Relaxed structures: Ba2Cu2O3

Films of Ba2Cu2O3 with (100) faces were cut to different thicknesses. Each has the bulk's composition, and bare surfaces. Indices refer to the conventional cell of the ordered crystal (C2/m). The in-plane lattice was held at the bulk's, and all atoms relaxed.

Ba2Cu2O3 (C2/m), relaxed in HSE06 (our DFT code):
{"group": "C2/m", "cell": {"a": 13.286, "b": 4.072, "c": 5.669, "beta": 103.21}, "sites": [["Ba", "4i", 0.1346, 0.5, 0.3016], ["Cu", "4i", 0.0853, 0, 0.7914], ["O", "2a", 0, 0, 0], ["O", "4i", 0.1698, 0, 0.5906]]}

Ba2Cu2O3 (C2/m), relaxed in PBEsol (our DFT code):
{"group": "C2/m", "cell": {"a": 13.286, "b": 4.033, "c": 5.503, "beta": 103.39}, "sites": [["Ba", "4i", 0.1341, 0.5, 0.2924], ["Cu", "4i", 0.0826, 0, 0.7823], ["O", "2a", 0, 0, 0], ["O", "4i", 0.1712, 0, 0.5897]]}

Ba2Cu2O3 (C2/m), relaxed in SG4 (VASP):
{"group": "C2/m", "cell": {"a": 13.336, "b": 4.032, "c": 5.5, "beta": 103.66}, "sites": [["Ba", "4i", 0.1343, 0.5, 0.292], ["Cu", "4i", 0.0817, 0, 0.7793], ["O", "2a", 0, 0, 0], ["O", "4i", 0.1715, 0, 0.5891]]}

Ba2Cu2O3 (C2/m), relaxed in r2SCAN+D4 (our DFT code):
{"group": "C2/m", "cell": {"a": 13.331, "b": 4.054, "c": 5.559, "beta": 103.28}, "sites": [["Ba", "4i", 0.1341, 0.5, 0.2922], ["Cu", "4i", 0.0836, 0, 0.7857], ["O", "2a", 0, 0, 0], ["O", "4i", 0.1703, 0, 0.5905]]}

The (100) surface of Ba2Cu2O3 (C2/m), 6.5 Å film, relaxed in HSE06 (our DFT code):
7
Lattice="4.0715 0 0 0 5.6684 0 0 0 17.4248" pbc="T T F"
O 2.036 4.28 6.696
Ba 0 2.936 6.997
Cu 2.036 0.1 7.657
O 2.036 1.584 8.712
Cu 2.036 3.068 9.768
Ba 0 0.233 10.428
O 2.036 4.557 10.728

The (100) surface of Ba2Cu2O3 (C2/m), 6.5 Å film, relaxed in PBEsol (our DFT code):
7
Lattice="4.0327 0 0 0 5.5029 0 0 0 17.4248" pbc="T T F"
O 2.016 4.124 6.665
Ba 0 2.765 7.002
Cu 2.016 0.044 7.69
O 2.016 1.538 8.712
Cu 2.016 3.031 9.735
Ba 0 0.311 10.423
O 2.016 4.455 10.76

The (100) surface of Ba2Cu2O3 (C2/m), 6.5 Å film, relaxed in r2SCAN (our DFT code):
7
Lattice="4.0731 0 0 0 5.5835 0 0 0 17.4248" pbc="T T F"
O 2.037 4.21 6.671
Ba 0 2.836 6.99
Cu 2.037 0.073 7.669
O 2.037 1.56 8.712
Cu 2.037 3.048 9.755
Ba 0 0.284 10.435
O 2.037 4.495 10.754

The (100) surface of Ba2Cu2O3 (C2/m), 6.5 Å film, relaxed in SG4 (VASP):
7
Lattice="4.032 0 0 0 5.5007 0 0 0 17.4248" pbc="T T F"
O 2.016 4.107 6.649
Ba 0 2.754 6.992
Cu 2.016 0.024 7.7
O 2.016 1.537 8.712
Cu 2.016 3.05 9.725
Ba 0 0.321 10.433
O 2.016 4.468 10.776

The (100) surface of Ba2Cu2O3 (C2/m), 6.5 Å film, relaxed in r2SCAN+D4 (our DFT code):
7
Lattice="4.0539 0 0 0 5.5577 0 0 0 17.4248" pbc="T T F"
O 2.027 4.185 6.662
Ba 0 2.804 6.98
Cu 2.027 0.064 7.673
O 2.027 1.553 8.712
Cu 2.027 3.042 9.752
Ba 0 0.302 10.445
O 2.027 4.48 10.763

The (100) surface of Ba2Cu2O3 (C2/m), 12.9 Å film, relaxed in HSE06 (our DFT code):
14
Lattice="4.0715 0 0 0 5.6684 0 0 0 23.8871" pbc="T T F"
O 2.036 4.314 6.701
Ba 0 2.967 6.994
Cu 2.036 0.141 7.646
O 2.036 1.638 8.681
Cu 2.036 3.067 9.801
Ba 0 0.319 10.452
O 2.036 4.455 10.908
O 0 0.297 12.979
Ba 2.036 4.433 13.435
Cu 0 1.685 14.086
O 0 3.114 15.206
Cu 0 4.611 16.242
Ba 2.036 1.785 16.893
O 0 0.439 17.186

The (100) surface of Ba2Cu2O3 (C2/m), 12.9 Å film, relaxed in PBEsol (our DFT code):
14
Lattice="4.0327 0 0 0 5.5029 0 0 0 23.8871" pbc="T T F"
O 2.016 4.124 6.673
Ba 0 2.762 7
Cu 2.016 0.05 7.685
O 2.016 1.559 8.684
Cu 2.016 2.997 9.771
Ba 0 0.342 10.445
O 2.016 4.322 10.928
O 0 0.291 12.959
Ba 2.016 4.272 13.442
Cu 0 1.616 14.116
O 0 3.055 15.204
Cu 0 4.564 16.202
Ba 2.016 1.852 16.887
O 0 0.49 17.215

The (100) surface of Ba2Cu2O3 (C2/m), 12.9 Å film, relaxed in r2SCAN (our DFT code):
14
Lattice="4.0731 0 0 0 5.5835 0 0 0 23.8871" pbc="T T F"
O 2.037 4.235 6.661
Ba 0 2.859 6.973
Cu 2.037 0.103 7.647
O 2.037 1.606 8.667
Cu 2.037 3.037 9.776
Ba 0 0.352 10.439
O 2.037 4.388 10.907
O 0 0.293 12.98
Ba 2.037 4.33 13.448
Cu 0 1.644 14.111
O 0 3.075 15.221
Cu 0 4.578 16.24
Ba 2.037 1.822 16.914
O 0 0.447 17.226

The (100) surface of Ba2Cu2O3 (C2/m), 12.9 Å film, relaxed in SG4 (VASP):
14
Lattice="4.032 0 0 0 5.5007 0 0 0 23.8871" pbc="T T F"
O 2.016 4.093 6.644
Ba 0 2.737 6.981
Cu 2.016 0.017 7.681
O 2.016 1.54 8.675
Cu 2.016 3.002 9.749
Ba 0 0.338 10.444
O 2.016 4.321 10.928
O 0 0.291 12.96
Ba 2.016 4.274 13.443
Cu 0 1.61 14.138
O 0 3.071 15.212
Cu 0 4.595 16.206
Ba 2.016 1.875 16.906
O 0 0.519 17.243

The (100) surface of Ba2Cu2O3 (C2/m), 12.9 Å film, relaxed in r2SCAN+D4 (our DFT code):
14
Lattice="4.0539 0 0 0 5.5577 0 0 0 23.8871" pbc="T T F"
O 2.027 4.198 6.654
Ba 0 2.816 6.965
Cu 2.027 0.082 7.653
O 2.027 1.587 8.668
Cu 2.027 3.02 9.773
Ba 0 0.355 10.441
O 2.027 4.363 10.91
O 0 0.296 12.977
Ba 2.027 4.305 13.446
Cu 0 1.64 14.114
O 0 3.073 15.219
Cu 0 4.577 16.234
Ba 2.027 1.843 16.922
O 0 0.461 17.234

The (100) surface of Ba2Cu2O3 (C2/m), 19.4 Å film, relaxed in HSE06 (our DFT code):
21
Lattice="4.0715 0 0 0 5.6684 0 0 0 30.3494" pbc="T T F"
O 2.036 4.342 6.704
Ba 0 2.996 6.994
Cu 2.036 0.167 7.65
O 2.036 1.668 8.68
Cu 2.036 3.095 9.802
Ba 0 0.349 10.452
O 2.036 4.485 10.907
O 0 0.331 12.979
Ba 2.036 4.467 13.434
Cu 0 1.726 14.073
O 0 3.168 15.175
Cu 0 4.61 16.276
Ba 2.036 1.869 16.915
O 0 0.337 17.37
O 2.036 1.852 19.442
Ba 0 0.32 19.898
Cu 2.036 3.241 20.548
O 2.036 4.669 21.669
Cu 2.036 0.501 22.699
Ba 0 3.34 23.355
O 2.036 1.995 23.646

The (100) surface of Ba2Cu2O3 (C2/m), 19.4 Å film, relaxed in PBEsol (our DFT code):
21
Lattice="4.0327 0 0 0 5.5029 0 0 0 30.3494" pbc="T T F"
O 2.016 4.132 6.669
Ba 0 2.771 6.998
Cu 2.016 0.058 7.682
O 2.016 1.566 8.681
Cu 2.016 3.005 9.768
Ba 0 0.348 10.444
O 2.016 4.33 10.925
O 0 0.294 12.96
Ba 2.016 4.274 13.44
Cu 0 1.625 14.106
O 0 3.076 15.175
Cu 0 4.527 16.244
Ba 2.016 1.877 16.909
O 0 0.355 17.39
O 2.016 1.822 19.424
Ba 0 0.3 19.905
Cu 2.016 3.147 20.581
O 2.016 4.585 21.668
Cu 2.016 0.591 22.668
Ba 0 3.381 23.351
O 2.016 2.02 23.68

The (100) surface of Ba2Cu2O3 (C2/m), 19.4 Å film, relaxed in r2SCAN (our DFT code):
21
Lattice="4.0731 0 0 0 5.5835 0 0 0 30.3494" pbc="T T F"
O 2.037 4.244 6.649
Ba 0 2.869 6.961
Cu 2.037 0.113 7.634
O 2.037 1.617 8.653
Cu 2.037 3.049 9.762
Ba 0 0.364 10.423
O 2.037 4.401 10.891
O 0 0.317 12.966
Ba 2.037 4.353 13.434
Cu 0 1.674 14.086
O 0 3.121 15.175
Cu 0 4.567 16.264
Ba 2.037 1.888 16.915
O 0 0.341 17.383
O 2.037 1.841 19.458
Ba 0 0.294 19.926
Cu 2.037 3.193 20.588
O 2.037 4.625 21.696
Cu 2.037 0.545 22.716
Ba 0 3.372 23.388
O 2.037 1.997 23.7

The (100) surface of Ba2Cu2O3 (C2/m), 19.4 Å film, relaxed in SG4 (VASP):
21
Lattice="4.032 0 0 0 5.5007 0 0 0 30.3494" pbc="T T F"
O 2.016 4.081 6.632
Ba 0 2.724 6.966
Cu 2.016 0.003 7.672
O 2.016 1.528 8.663
Cu 2.016 2.99 9.737
Ba 0 0.325 10.434
O 2.016 4.309 10.916
O 0 0.277 12.95
Ba 2.016 4.261 13.432
Cu 0 1.604 14.116
O 0 3.075 15.175
Cu 0 4.545 16.233
Ba 2.016 1.889 16.917
O 0 0.372 17.4
O 2.016 1.84 19.433
Ba 0 0.324 19.916
Cu 2.016 3.16 20.613
O 2.016 4.621 21.686
Cu 2.016 0.646 22.678
Ba 0 3.425 23.383
O 2.016 2.068 23.717

The (100) surface of Ba2Cu2O3 (C2/m), 19.4 Å film, relaxed in r2SCAN+D4 (our DFT code):
21
Lattice="4.0539 0 0 0 5.5577 0 0 0 30.3494" pbc="T T F"
O 2.027 4.208 6.64
Ba 0 2.826 6.952
Cu 2.027 0.092 7.639
O 2.027 1.596 8.655
Cu 2.027 3.029 9.761
Ba 0 0.364 10.427
O 2.027 4.374 10.896
O 0 0.31 12.964
Ba 2.027 4.319 13.434
Cu 0 1.659 14.09
O 0 3.106 15.175
Cu 0 4.554 16.26
Ba 2.027 1.894 16.916
O 0 0.346 17.385
O 2.027 1.839 19.453
Ba 0 0.291 19.922
Cu 2.027 3.183 20.589
O 2.027 4.617 21.694
Cu 2.027 0.563 22.71
Ba 0 3.387 23.397
O 2.027 2.005 23.709
